Computed properties of Mo3Cr5 (P4/mmm)

This crystal was modelled from V3Cr5 (P4/mmm) by replacing V by Mo.

Method
VASP relaxed the cell in r2SCAN, with PBE PAW potentials (Cr, Mo_sv), a 500 eV cutoff, Gaussian smearing of 0.1 eV. That geometry also served for RPA@r2SCAN (VASP). A copy was also relaxed with PBEsol (VASP) and the machine-learned potential MACE-MPA-0.

Computing times, on virtual CPUs of a shared Intel Xeon server
Method | k-points | One run
r2SCAN (VASP) | 13×13×3 | 5.6 min on 1 CPU
PBEsol (VASP) | 13×13×3 | 2.9 min on 1 CPU
LAK (VASP) | 13×13×3 | 7.3 min on 1 CPU
RPA@r2SCAN (VASP) | n/a | 88 min on 16 CPUs
MACE-MPA-0 | n/a | under 1 s on 1 CPU
One run is the wall time to compute the 8-atom cell from scratch, at fixed geometry with those k-points, plus any analysis of its bands, orbitals and charges, which differs between methods. The RPA's time for a cell covers about twenty starts of its program, on the primitive cell and several k-meshes, which count as one run.

The properties listed below are for a state with no moment on Cr. The RPA's numerical error is about 5 meV per atom in a crystal with a clear gap and 15 in one without, or at times three times that, so it doesn't resolve smaller differences. Its formation energies count from magnetic elements whose own energies can be 0.1 to 0.2 eV per atom off. The density of states is a broadened average over interpolated bands, and can be 20% or more from the value at the Fermi level itself.

Structure
Tetragonal, P4/mmm (No. 123), with a = 2.963 Å, c = 11.847 Å
Mo 1a (0, 0, 0), 2h (1/2, 1/2, 0.3722)
Cr 1b (0, 0, 1/2), 2g (0, 0, 0.2441), 2h (1/2, 1/2, 0.1279)

Properties
Property | r2SCAN | PBEsol | RPA@r2SCAN | MACE-MPA-0
Formation energy (eV/atom) | 0.255 | 0.079 | 0.070 | 0.081
Volume per atom (Å³) | 13.00 | 12.79 | n/a | 13.37
Bulk modulus (GPa) | n/a | n/a | n/a | 280
Density of states at E_F (states/eV per atom) | 0.62 | 0.70 | n/a | n/a

It has no band gap in r2SCAN, and the states at the Fermi level are mainly Cr d and Mo d.

Stability
At 0 K, MACE-MPA-0 finds no imaginary vibration in a supercell of 32 atoms. In r2SCAN it is unstable against its elements.